Relaxed structures: SnSiO4

Hydrostatic pressure was applied to SnSiO4. The atoms and the lattice relaxed at each pressure.

SnSiO4 (I-4), relaxed in optB88-vdW (VASP):
{"group": "I-4", "cell": {"a": 5.166, "c": 7.758}, "sites": [["O", "8g", 0.1528, 0.2183, 0.1151], ["Si", "2a", 0, 0, 0], ["Sn", "2c", 0, 0.5, 0.25]]}

SnSiO4 (I-4), at 2.5 GPa, relaxed in r2SCAN (VASP):
{"group": "I-4", "cell": {"a": 4.975, "c": 7.728}, "sites": [["O", "8g", 0.1656, 0.217, 0.115], ["Si", "2a", 0, 0, 0], ["Sn", "2c", 0, 0.5, 0.25]]}

SnSiO4 (I-4), at 2.5 GPa, relaxed in optB88-vdW (VASP):
{"group": "I-4", "cell": {"a": 4.788, "c": 8.024}, "sites": [["O", "8g", 0.185, 0.2162, 0.1133], ["Si", "2a", 0, 0, 0], ["Sn", "2c", 0, 0.5, 0.25]]}

SnSiO4 (I-4), at 5 GPa, relaxed in optB88-vdW (VASP):
{"group": "I-4", "cell": {"a": 4.261, "c": 8.775}, "sites": [["O", "8g", 0.2165, 0.7779, 0.8893], ["Si", "2a", 0, 0, 0], ["Sn", "2c", 0, 0.5, 0.25]]}

SnSiO4 (I-4), at 10 GPa, relaxed in r2SCAN (VASP):
{"group": "I-4", "cell": {"a": 4.045, "c": 8.869}, "sites": [["O", "8g", 0.2164, 0.7645, 0.8894], ["Si", "2a", 0, 0, 0], ["Sn", "2c", 0, 0.5, 0.25]]}

SnSiO4 (I-4), at 10 GPa, relaxed in PBEsol (Quantum ESPRESSO):
{"group": "I-4", "cell": {"a": 4.027, "c": 8.85}, "sites": [["O", "8g", 0.2161, 0.7588, 0.8892], ["Si", "2a", 0, 0, 0], ["Sn", "2c", 0, 0.5, 0.25]]}

SnSiO4 (I-4), at 10 GPa, relaxed in optB88-vdW (VASP):
{"group": "I-4", "cell": {"a": 4.02, "c": 8.964}, "sites": [["O", "8g", 0.2158, 0.7575, 0.8896], ["Si", "2a", 0, 0, 0], ["Sn", "2c", 0, 0.5, 0.25]]}

SnSiO4 (I-4), at 10 GPa, relaxed in HSE06 (VASP):
{"group": "I-4", "cell": {"a": 4.121, "c": 8.757}, "sites": [["O", "8g", 0.2173, 0.7734, 0.8889], ["Si", "2a", 0, 0, 0], ["Sn", "2c", 0, 0.5, 0.25]]}
